Relaxed structures: Fe3Al2Si3

In Fe3Al2Si3, one Al atom in 8 (15-fold site) was replaced by Zn, Ga or Sn. All runs used one cell of 32 atoms, in which the atoms and the lattice relaxed.

Fe3Al2Si3 (P-1), relaxed in r2SCAN (our DFT code):
{"group": "P-1", "cell": {"a": 4.561, "b": 6.27, "c": 7.393, "alpha": 101.84, "beta": 106.78, "gamma": 100.6}, "sites": [["Al", "2i", 0.0504, 0.6443, 0.272], ["Al", "2i", 0.4135, 0.6749, 0.0511], ["Fe", "2i", 0.0393, 0.2914, 0.4143], ["Fe", "2i", 0.1345, 0.3181, 0.0569], ["Fe", "2i", 0.3645, 0.028, 0.2328], ["Si", "2i", 0.1801, 0.9771, 0.8876], ["Si", "2i", 0.2752, 0.0411, 0.5322], ["Si", "2i", 0.4582, 0.587, 0.6521]]}

Fe3Al2Si3 (P-1), relaxed in GAM (VASP):
{"group": "P-1", "cell": {"a": 4.522, "b": 6.152, "c": 7.193, "alpha": 100.38, "beta": 106.31, "gamma": 101.26}, "sites": [["Al", "2i", 0.0774, 0.667, 0.286], ["Al", "2i", 0.4038, 0.6746, 0.0286], ["Fe", "2i", 0.0281, 0.2986, 0.4018], ["Fe", "2i", 0.1267, 0.319, 0.0555], ["Fe", "2i", 0.366, 0.0372, 0.2297], ["Si", "2i", 0.1776, 0.9848, 0.8799], ["Si", "2i", 0.2875, 0.0706, 0.5481], ["Si", "2i", 0.4521, 0.5706, 0.6544]]}

Fe3Al2Si3 (P-1), relaxed in r2SCAN+rVV10 (our DFT code):
{"group": "P-1", "cell": {"a": 4.553, "b": 6.259, "c": 7.379, "alpha": 101.83, "beta": 106.78, "gamma": 100.59}, "sites": [["Al", "2i", 0.0508, 0.6447, 0.2722], ["Al", "2i", 0.4134, 0.6748, 0.051], ["Fe", "2i", 0.039, 0.2915, 0.4141], ["Fe", "2i", 0.1344, 0.3181, 0.0569], ["Fe", "2i", 0.3642, 0.028, 0.2327], ["Si", "2i", 0.1805, 0.9771, 0.8875], ["Si", "2i", 0.2756, 0.0419, 0.5327], ["Si", "2i", 0.458, 0.5868, 0.6522]]}

Zn substituting for Al (15-fold site) in Fe3Al2Si3 (P-1), 1 in 8, relaxed in r2SCAN (our DFT code):
32
Lattice="-3.3653 -6.1462 0.0388 2.4938 -1.9077 6.817 -5.7651 6.1305 0.0274" pbc="T T T"
Fe -3.231 -4.328 0.404
Al -6.954 -2.094 0.376
Al -2.419 -2.112 0.411
Fe -4.452 1.847 0.419
Si -5.633 -0.092 0.812
Si -1.079 -0.091 0.79
Fe -3.399 -0.25 1.608
Fe -7.976 -0.301 1.651
Zn -4.5 -2.728 1.89
Al -5.657 3.434 1.893
Si -2.115 -4.272 2.397
Si -3.305 1.888 2.402
Fe -1.023 0.998 2.842
Fe -5.592 0.996 2.864
Si -2.175 -1.147 3.207
Si -6.743 -1.17 3.259
Si -4.46 -0.801 3.631
Si 0.106 -0.76 3.638
Fe -1.048 -2.915 4.009
Fe -5.632 -2.945 4.09
Si -3.329 -3.785 4.476
Si -4.53 2.343 4.485
Al -0.972 -5.348 4.995
Al -2.173 0.775 4.988
Fe 1.339 -1.63 5.24
Fe -3.219 -1.631 5.257
Si -5.554 -1.837 6.1
Si -0.987 -1.824 6.059
Fe -2.179 -3.741 6.431
Al -4.242 0.176 6.516
Al 0.338 0.185 6.524
Fe -3.391 2.38 6.466

Zn substituting for Al (15-fold site) in Fe3Al2Si3 (P-1), 1 in 8, relaxed in PBEsol (our DFT code):
32
Lattice="-3.3669 -6.1435 0.038 2.4932 -1.9051 6.8073 -5.7602 6.1236 0.0266" pbc="T T T"
Fe -3.231 -4.33 0.402
Al -6.952 -2.099 0.381
Al -2.421 -2.114 0.411
Fe -4.447 1.84 0.415
Si -5.633 -0.091 0.821
Si -1.082 -0.089 0.798
Fe -7.975 -0.302 1.645
Fe -3.4 -0.252 1.602
Zn -4.493 -2.718 1.894
Al -5.647 3.434 1.898
Si -2.109 -4.272 2.39
Si -3.293 1.883 2.392
Fe -1.024 1.007 2.839
Fe -5.59 1 2.862
Si -6.741 -1.195 3.236
Si -2.174 -1.168 3.187
Si -4.459 -0.782 3.64
Si 0.106 -0.737 3.648
Fe -1.047 -2.921 4.001
Fe -5.628 -2.954 4.078
Si -3.337 -3.779 4.47
Si -4.535 2.342 4.482
Al -0.98 -5.351 4.979
Al -2.177 0.768 4.972
Fe 1.341 -1.629 5.235
Fe -3.216 -1.633 5.251
Si -0.981 -1.825 6.041
Si -5.548 -1.842 6.08
Fe -2.182 -3.735 6.424
Al -4.239 0.176 6.505
Al 0.341 0.189 6.514
Fe -3.39 2.38 6.458

Zn substituting for Al (15-fold site) in Fe3Al2Si3 (P-1), 1 in 8, relaxed in GAM (VASP):
32
Lattice="-3.314 -6.0104 -0.0662 2.5217 -1.7861 6.6757 -5.7437 6.0322 0.0773" pbc="T T T"
Al -6.889 -1.977 0.133
Al -2.373 -2.006 0.19
Fe -3.231 -4.205 0.316
Fe -4.456 1.843 0.401
Si -5.569 -0.124 0.818
Si -1.049 -0.132 0.816
Fe -7.889 -0.169 1.545
Fe -3.352 -0.143 1.531
Zn -4.365 -2.486 1.902
Al -5.553 3.522 1.963
Si -2.055 -4.038 2.267
Si -3.26 2.004 2.349
Fe -5.57 1.104 2.706
Fe -1.038 1.084 2.707
Si -6.651 -1.231 3.032
Si -2.128 -1.224 3.011
Si 0.117 -0.551 3.661
Si -4.412 -0.545 3.652
Fe -5.509 -2.876 4.018
Fe -0.968 -2.86 3.969
Si -3.274 -3.745 4.332
Si -4.494 2.267 4.424
Al -0.982 -5.286 4.721
Al -2.194 0.726 4.793
Fe -3.167 -1.587 5.143
Fe 1.358 -1.602 5.147
Si -5.484 -1.633 5.873
Si -0.95 -1.643 5.865
Fe -2.075 -3.592 6.255
Fe -3.302 2.421 6.364
Al -4.173 0.23 6.534
Al 0.362 0.224 6.55

Zn substituting for Al (15-fold site) in Fe3Al2Si3 (P-1), 1 in 8, relaxed in r2SCAN+rVV10 (our DFT code):
32
Lattice="-3.3599 -6.1353 0.0373 2.49 -1.9028 6.8044 -5.7539 6.1185 0.0276" pbc="T T T"
Fe -3.227 -4.32 0.403
Al -6.941 -2.092 0.373
Al -2.415 -2.109 0.409
Fe -4.444 1.843 0.418
Si -5.624 -0.093 0.811
Si -1.078 -0.091 0.789
Fe -7.962 -0.3 1.646
Fe -3.394 -0.25 1.604
Zn -4.491 -2.72 1.888
Al -5.645 3.429 1.891
Si -2.111 -4.262 2.391
Si -3.297 1.887 2.396
Fe -1.022 0.999 2.835
Fe -5.583 0.995 2.856
Si -6.73 -1.173 3.247
Si -2.17 -1.149 3.197
Si -4.451 -0.795 3.627
Si 0.106 -0.753 3.635
Fe -1.045 -2.911 4.003
Fe -5.62 -2.941 4.082
Si -3.324 -3.779 4.467
Si -4.523 2.337 4.477
Al -0.971 -5.339 4.983
Al -2.169 0.772 4.976
Fe -3.212 -1.628 5.247
Fe 1.338 -1.627 5.231
Si -0.982 -1.819 6.047
Si -5.541 -1.832 6.087
Fe -2.174 -3.734 6.419
Al -4.234 0.177 6.505
Al 0.338 0.186 6.514
Fe -3.383 2.376 6.454

Zn substituting for Al (15-fold site) in Fe3Al2Si3 (P-1), 1 in 8, relaxed in HSE06 (our DFT code):
32
Lattice="-3.3429 -6.1189 0.0502 2.4698 -1.908 6.785 -5.7251 6.1021 0.0248" pbc="T T T"
Fe -3.21 -4.306 0.405
Al -6.909 -2.087 0.392
Al -2.406 -2.104 0.419
Fe -4.422 1.842 0.418
Si -5.588 -0.094 0.813
Si -1.069 -0.09 0.784
Fe -3.375 -0.255 1.605
Fe -7.922 -0.31 1.652
Zn -4.473 -2.71 1.9
Al -5.622 3.42 1.886
Si -2.117 -4.269 2.394
Si -3.292 1.86 2.398
Fe -5.56 0.984 2.847
Fe -1.023 0.982 2.823
Si -6.699 -1.211 3.231
Si -2.166 -1.187 3.176
Si -4.43 -0.752 3.647
Si 0.104 -0.724 3.64
Fe -1.042 -2.906 3.999
Fe -5.597 -2.934 4.094
Si -3.304 -3.761 4.458
Si -4.496 2.339 4.464
Al -0.971 -5.336 4.975
Al -2.161 0.762 4.963
Fe -3.201 -1.624 5.237
Fe 1.322 -1.624 5.214
Si -0.987 -1.826 6.037
Si -5.53 -1.838 6.081
Fe -2.169 -3.737 6.402
Fe -3.373 2.355 6.44
Al -4.217 0.167 6.484
Al 0.332 0.179 6.479

Ga substituting for Al (15-fold site) in Fe3Al2Si3 (P-1), 1 in 8, relaxed in r2SCAN (our DFT code):
32
Lattice="-3.3841 -6.1879 0.0467 2.4873 -1.9184 6.7952 -5.744 6.1427 0.019" pbc="T T T"
Fe -3.258 -4.338 0.423
Al -6.964 -2.136 0.411
Al -2.397 -2.121 0.404
Fe -4.443 1.836 0.41
Si -5.651 -0.09 0.799
Si -1.084 -0.075 0.773
Fe -7.981 -0.318 1.644
Fe -3.409 -0.281 1.608
Ga -4.514 -2.768 1.872
Al -5.659 3.422 1.878
Si -2.111 -4.313 2.402
Si -3.32 1.854 2.393
Fe -1.019 0.987 2.835
Fe -5.59 0.964 2.859
Si -6.748 -1.179 3.249
Si -2.174 -1.159 3.208
Si -4.459 -0.812 3.643
Si 0.103 -0.778 3.625
Fe -5.616 -2.956 4.03
Fe -1.05 -2.934 4.004
Si -3.331 -3.825 4.48
Si -4.523 2.343 4.466
Al -0.969 -5.378 4.99
Al -2.16 0.786 4.968
Fe -3.222 -1.672 5.247
Fe 1.342 -1.648 5.217
Si -5.556 -1.883 6.087
Si -0.993 -1.866 6.059
Al 0.317 0.177 6.429
Fe -3.378 2.375 6.434
Fe -2.195 -3.792 6.452
Al -4.242 0.159 6.474

Ga substituting for Al (15-fold site) in Fe3Al2Si3 (P-1), 1 in 8, relaxed in PBEsol (our DFT code):
32
Lattice="-3.3846 -6.183 0.0454 2.4885 -1.916 6.7891 -5.7427 6.1367 0.018" pbc="T T T"
Fe -3.256 -4.337 0.42
Al -6.965 -2.137 0.408
Al -2.399 -2.122 0.403
Fe -4.44 1.83 0.407
Si -5.652 -0.089 0.809
Si -1.086 -0.073 0.782
Fe -7.983 -0.317 1.638
Fe -3.412 -0.283 1.604
Ga -4.504 -2.754 1.878
Al -5.649 3.424 1.884
Si -2.104 -4.311 2.396
Si -3.306 1.85 2.385
Fe -1.02 0.996 2.833
Fe -5.588 0.97 2.859
Si -6.746 -1.2 3.227
Si -2.174 -1.18 3.189
Si 0.103 -0.755 3.636
Si -4.458 -0.79 3.656
Fe -5.612 -2.961 4.021
Fe -1.049 -2.939 3.996
Si -3.339 -3.818 4.477
Si -4.529 2.344 4.464
Al -0.98 -5.381 4.975
Al -2.166 0.778 4.954
Fe -3.219 -1.671 5.244
Fe 1.345 -1.647 5.214
Si -0.989 -1.867 6.041
Si -5.553 -1.884 6.069
Fe -2.197 -3.785 6.448
Al 0.321 0.178 6.43
Fe -3.378 2.375 6.429
Al -4.239 0.16 6.467

Ga substituting for Al (15-fold site) in Fe3Al2Si3 (P-1), 1 in 8, relaxed in GAM (VASP):
32
Lattice="-3.3238 -6.038 -0.0557 2.5115 -1.7979 6.6725 -5.7209 6.038 0.0691" pbc="T T T"
Al -6.886 -2.016 0.181
Al -2.36 -2.018 0.181
Fe -3.242 -4.215 0.332
Fe -4.442 1.827 0.398
Si -5.592 -0.114 0.803
Si -1.065 -0.121 0.803
Fe -7.897 -0.193 1.548
Fe -3.374 -0.19 1.54
Ga -4.367 -2.526 1.885
Al -5.548 3.51 1.956
Si -2.05 -4.075 2.277
Si -3.262 1.96 2.344
Fe -5.56 1.075 2.712
Fe -1.035 1.075 2.707
Si -6.65 -1.235 3.03
Si -2.12 -1.232 3.018
Si -4.406 -0.555 3.676
Si 0.115 -0.561 3.665
Fe -5.497 -2.879 3.985
Fe -0.974 -2.878 3.974
Si -3.276 -3.768 4.349
Si -4.479 2.27 4.413
Al -0.984 -5.308 4.731
Al -2.179 0.73 4.794
Fe -3.156 -1.607 5.144
Fe 1.364 -1.609 5.139
Si -5.468 -1.675 5.884
Si -0.946 -1.677 5.876
Fe -2.089 -3.62 6.283
Fe -3.287 2.416 6.352
Al -4.17 0.223 6.501
Al 0.351 0.219 6.492

Ga substituting for Al (15-fold site) in Fe3Al2Si3 (P-1), 1 in 8, relaxed in r2SCAN+rVV10 (our DFT code):
32
Lattice="-3.3789 -6.1769 0.0454 2.4834 -1.9136 6.7831 -5.7338 6.1311 0.0195" pbc="T T T"
Fe -3.254 -4.33 0.421
Al -6.953 -2.134 0.407
Al -2.393 -2.119 0.404
Fe -4.436 1.832 0.409
Si -5.644 -0.091 0.798
Si -1.085 -0.075 0.772
Fe -7.969 -0.318 1.64
Fe -3.405 -0.281 1.605
Ga -4.505 -2.76 1.87
Al -5.648 3.417 1.876
Si -2.107 -4.303 2.396
Si -3.312 1.853 2.388
Fe -1.018 0.988 2.828
Fe -5.58 0.964 2.853
Si -6.736 -1.182 3.238
Si -2.17 -1.161 3.198
Si -4.451 -0.806 3.641
Si 0.102 -0.771 3.622
Fe -5.605 -2.952 4.024
Fe -1.048 -2.93 3.998
Si -3.326 -3.819 4.472
Si -4.516 2.337 4.46
Al -0.97 -5.369 4.978
Al -2.156 0.783 4.957
Fe -3.215 -1.669 5.239
Fe 1.341 -1.644 5.209
Si -0.988 -1.862 6.047
Si -5.544 -1.878 6.075
Fe -2.191 -3.784 6.441
Al 0.318 0.179 6.42
Fe -3.371 2.371 6.423
Al -4.235 0.161 6.462

Ga substituting for Al (15-fold site) in Fe3Al2Si3 (P-1), 1 in 8, relaxed in HSE06 (our DFT code):
32
Lattice="-3.3681 -6.172 0.0585 2.4625 -1.9196 6.7543 -5.6952 6.115 0.0131" pbc="T T T"
Fe -3.242 -4.325 0.426
Al -6.918 -2.144 0.424
Al -2.384 -2.121 0.409
Fe -4.411 1.827 0.407
Si -5.607 -0.097 0.797
Si -1.073 -0.075 0.767
Fe -7.923 -0.335 1.639
Fe -3.383 -0.292 1.599
Ga -4.49 -2.76 1.872
Al -5.617 3.405 1.865
Si -2.114 -4.317 2.393
Si -3.302 1.827 2.377
Fe -5.557 0.946 2.835
Fe -1.019 0.975 2.807
Si -6.705 -1.232 3.213
Si -2.165 -1.206 3.169
Si 0.099 -0.74 3.624
Si -4.428 -0.775 3.651
Fe -5.577 -2.958 4.028
Fe -1.044 -2.929 3.992
Si -4.482 2.334 4.438
Si -3.309 -3.809 4.459
Al -2.145 0.768 4.937
Al -0.974 -5.374 4.964
Fe -3.207 -1.674 5.222
Fe 1.323 -1.646 5.187
Si -0.995 -1.873 6.026
Si -5.526 -1.895 6.059
Fe -2.185 -3.796 6.416
Al -4.215 0.147 6.431
Al 0.313 0.171 6.384
Fe -3.352 2.348 6.394

Sn substituting for Al (15-fold site) in Fe3Al2Si3 (P-1), 1 in 8, spin-polarized, relaxed in r2SCAN (our DFT code) (doubtful):
32
Lattice="-3.3868 -6.2167 0.0555 2.4869 -1.9353 6.8505 -5.7891 6.1936 0.035" pbc="T T T"
Al -2.374 -2.08 0.281
Fe -3.251 -4.346 0.406
Al -7.006 -2.134 0.387
Fe -4.464 1.851 0.429
Si -5.694 -0.071 0.806
Si -1.068 -0.061 0.796
Fe -3.438 -0.299 1.637
Fe -7.985 -0.349 1.676
Sn -4.495 -2.757 1.932
Al -5.697 3.47 1.904
Si -2.087 -4.384 2.423
Si -3.392 1.832 2.446
Fe -5.625 0.982 2.897
Fe -1.073 0.972 2.897
Si -6.796 -1.185 3.325
Si -2.194 -1.15 3.274
Si 0.101 -0.802 3.636
Si -4.494 -0.718 3.775
Fe -1.069 -2.963 4.045
Fe -5.671 -2.958 4.127
Si -3.356 -3.853 4.536
Si -4.562 2.385 4.52
Al -0.969 -5.411 5.023
Al -2.203 0.796 5.034
Fe -3.247 -1.668 5.308
Fe 1.325 -1.663 5.28
Si -1.023 -1.857 6.113
Si -5.601 -1.872 6.181
Al 0.29 0.182 6.409
Fe -2.218 -3.794 6.483
Fe -3.414 2.398 6.497
Al -4.276 0.171 6.572

Sn substituting for Al (15-fold site) in Fe3Al2Si3 (P-1), 1 in 8, spin-polarized, relaxed in PBEsol (our DFT code):
32
Lattice="-3.3898 -6.206 0.0436 2.4927 -1.921 6.8354 -5.7773 6.1737 0.0331" pbc="T T T"
Al -2.376 -2.089 0.282
Fe -3.248 -4.354 0.409
Al -7.006 -2.131 0.384
Fe -4.456 1.843 0.42
Si -5.685 -0.071 0.814
Si -1.076 -0.069 0.799
Fe -3.426 -0.307 1.614
Fe -7.999 -0.322 1.66
Sn -4.489 -2.739 1.928
Al -5.683 3.453 1.904
Si -2.081 -4.359 2.417
Si -3.37 1.818 2.43
Fe -5.623 0.984 2.891
Fe -1.036 0.977 2.876
Si -2.185 -1.171 3.236
Si -6.773 -1.188 3.286
Si 0.105 -0.783 3.647
Si -4.474 -0.686 3.767
Fe -1.057 -2.951 4.024
Fe -5.674 -2.98 4.093
Si -3.355 -3.833 4.515
Si -4.561 2.382 4.505
Al -0.985 -5.402 4.999
Al -2.19 0.789 5.006
Fe -3.247 -1.66 5.297
Fe 1.34 -1.645 5.262
Si -5.591 -1.875 6.129
Si -1.016 -1.85 6.078
Al 0.3 0.184 6.423
Fe -2.214 -3.785 6.463
Fe -3.402 2.398 6.482
Al -4.259 0.17 6.552

Sn substituting for Al (15-fold site) in Fe3Al2Si3 (P-1), 1 in 8, spin-polarized, relaxed in GAM (VASP):
32
Lattice="-3.3338 -6.0728 -0.0547 2.5091 -1.8037 6.7062 -5.744 6.0761 0.085" pbc="T T T"
Al -2.353 -2.001 0.097
Al -6.912 -2.024 0.186
Fe -3.246 -4.242 0.329
Fe -4.458 1.843 0.417
Si -5.619 -0.097 0.792
Si -1.056 -0.124 0.809
Fe -3.38 -0.184 1.544
Fe -7.91 -0.205 1.567
Sn -4.373 -2.535 1.925
Al -5.577 3.539 1.983
Si -2.039 -4.138 2.295
Si -3.315 1.934 2.39
Fe -1.057 1.046 2.735
Fe -5.595 1.078 2.728
Si -6.676 -1.219 3.096
Si -2.107 -1.193 3.059
Si 0.129 -0.567 3.683
Si -4.412 -0.46 3.761
Fe -0.993 -2.897 3.996
Fe -5.556 -2.915 4.05
Si -3.299 -3.811 4.38
Si -4.507 2.297 4.445
Al -0.995 -5.336 4.754
Al -2.186 0.741 4.852
Fe -3.19 -1.62 5.163
Fe 1.353 -1.618 5.176
Si -5.502 -1.677 5.931
Si -0.984 -1.669 5.895
Fe -2.11 -3.633 6.29
Fe -3.309 2.434 6.401
Al 0.33 0.216 6.492
Al -4.195 0.233 6.562

Sn substituting for Al (15-fold site) in Fe3Al2Si3 (P-1), 1 in 8, spin-polarized, relaxed in r2SCAN+rVV10 (our DFT code) (doubtful):
32
Lattice="-3.3804 -6.2041 0.0538 2.4822 -1.9297 6.8364 -5.7775 6.1808 0.0361" pbc="T T T"
Al -2.369 -2.077 0.281
Fe -3.246 -4.338 0.404
Al -6.992 -2.13 0.385
Fe -4.456 1.847 0.429
Si -5.684 -0.072 0.806
Si -1.067 -0.061 0.795
Fe -3.433 -0.298 1.632
Fe -7.969 -0.346 1.67
Sn -4.485 -2.75 1.929
Al -5.685 3.465 1.903
Si -2.083 -4.372 2.416
Si -3.383 1.831 2.442
Fe -5.614 0.982 2.889
Fe -1.073 0.972 2.889
Si -6.783 -1.187 3.313
Si -2.189 -1.151 3.263
Si 0.102 -0.793 3.633
Si -4.486 -0.713 3.77
Fe -1.067 -2.958 4.037
Fe -5.658 -2.952 4.12
Si -3.35 -3.846 4.525
Si -4.554 2.38 4.512
Al -0.969 -5.401 5.009
Al -2.2 0.794 5.022
Fe -3.239 -1.665 5.297
Fe 1.323 -1.658 5.27
Si -1.018 -1.852 6.099
Si -5.588 -1.867 6.166
Al 0.29 0.184 6.399
Fe -2.213 -3.786 6.469
Fe -3.406 2.394 6.486
Al -4.267 0.172 6.56
